Relaxed structures: Mo5Ni4

A uniaxial stress strained Mo5Ni4 along [110]. Positive strain is tensile. Indices refer to the conventional cell of the ordered crystal (I4/mmm). On the cubic axes of the simpler crystal in which Mo and Ni aren't told apart, [110] is of the type <100>. The atoms and the rest of the lattice relaxed, so that the only stress is the imposed one.

Mo5Ni4 (I4/mmm), relaxed in r2SCAN (VASP):
{"group": "I4/mmm", "cell": {"a": 8.196, "c": 3.567}, "sites": [["Mo", "2a", 0, 0, 0], ["Mo", "8i", 0, 0.32, 0], ["Ni", "8h", 0.169, 0.169, 0.5]]}

Mo5Ni4 (I4/mmm), -2% uniaxial strain along [110], relaxed in r2SCAN (VASP):
{"group": "Fmmm", "cell": {"a": 3.602, "b": 11.36, "c": 11.672}, "sites": [["Mo", "4a", 0, 0, 0], ["Mo", "16m", 0, 0.1599, 0.1599], ["Ni", "8h", 0, 0.1691, 0.5], ["Ni", "8i", 0, 0, 0.3317]]}

Mo5Ni4 (I4/mmm), -2% uniaxial strain along [110], relaxed in PBEsol (VASP):
{"group": "Fmmm", "cell": {"a": 3.599, "b": 11.273, "c": 11.579}, "sites": [["Mo", "4a", 0, 0, 0], ["Mo", "16m", 0, 0.16, 0.16], ["Ni", "8h", 0, 0.1693, 0.5], ["Ni", "8i", 0, 0, 0.3317]]}

Mo5Ni4 (I4/mmm), -1% uniaxial strain along [110], relaxed in r2SCAN (VASP):
{"group": "Fmmm", "cell": {"a": 3.585, "b": 11.476, "c": 11.63}, "sites": [["Mo", "4a", 0, 0, 0], ["Mo", "16m", 0, 0.16, 0.1599], ["Ni", "8h", 0, 0.1691, 0.5], ["Ni", "8i", 0, 0, 0.3313]]}

Mo5Ni4 (I4/mmm), -1% uniaxial strain along [110], relaxed in PBEsol (VASP):
{"group": "Fmmm", "cell": {"a": 3.581, "b": 11.388, "c": 11.539}, "sites": [["Mo", "4a", 0, 0, 0], ["Mo", "16m", 0, 0.1601, 0.16], ["Ni", "8h", 0, 0.1693, 0.5], ["Ni", "8i", 0, 0, 0.3312]]}

Mo5Ni4 (I4/mmm), +1% uniaxial strain along [110], relaxed in r2SCAN (VASP):
{"group": "Fmmm", "cell": {"a": 3.549, "b": 11.557, "c": 11.708}, "sites": [["Mo", "4a", 0, 0, 0], ["Mo", "16m", 0, 0.1601, 0.16], ["Ni", "8h", 0, 0.1694, 0.5], ["Ni", "8i", 0, 0, 0.331]]}

Mo5Ni4 (I4/mmm), +1% uniaxial strain along [110], relaxed in PBEsol (VASP):
{"group": "Fmmm", "cell": {"a": 3.544, "b": 11.47, "c": 11.618}, "sites": [["Mo", "4a", 0, 0, 0], ["Mo", "16m", 0, 0.1602, 0.1601], ["Ni", "8h", 0, 0.1696, 0.5], ["Ni", "8i", 0, 0, 0.3309]]}

Mo5Ni4 (I4/mmm), +2% uniaxial strain along [110], relaxed in r2SCAN (VASP):
{"group": "Fmmm", "cell": {"a": 3.53, "b": 11.529, "c": 11.824}, "sites": [["Mo", "4a", 0, 0, 0], ["Mo", "16m", 0, 0.1602, 0.1601], ["Ni", "8h", 0, 0.1697, 0.5], ["Ni", "8i", 0, 0, 0.3309]]}

Mo5Ni4 (I4/mmm), +2% uniaxial strain along [110], relaxed in PBEsol (VASP):
{"group": "Fmmm", "cell": {"a": 3.525, "b": 11.445, "c": 11.733}, "sites": [["Mo", "4a", 0, 0, 0], ["Mo", "16m", 0, 0.1602, 0.1601], ["Ni", "8h", 0, 0.1699, 0.5], ["Ni", "8i", 0, 0, 0.3308]]}

Mo5Ni4 (I4/mmm), +2% uniaxial strain along [110], other dimensions held, relaxed in r2SCAN (VASP):
{"group": "Fmmm", "cell": {"a": 3.567, "b": 11.592, "c": 11.824}, "sites": [["Mo", "4a", 0, 0, 0], ["Mo", "16m", 0, 0.1602, 0.1601], ["Ni", "8h", 0, 0.1693, 0.5], ["Ni", "8i", 0, 0, 0.3312]]}

Mo5Ni4 (I4/mmm), +2% uniaxial strain along [110], other dimensions held, relaxed in PBEsol (VASP):
{"group": "Fmmm", "cell": {"a": 3.563, "b": 11.503, "c": 11.733}, "sites": [["Mo", "4a", 0, 0, 0], ["Mo", "16m", 0, 0.1602, 0.1601], ["Ni", "8h", 0, 0.1696, 0.5], ["Ni", "8i", 0, 0, 0.331]]}
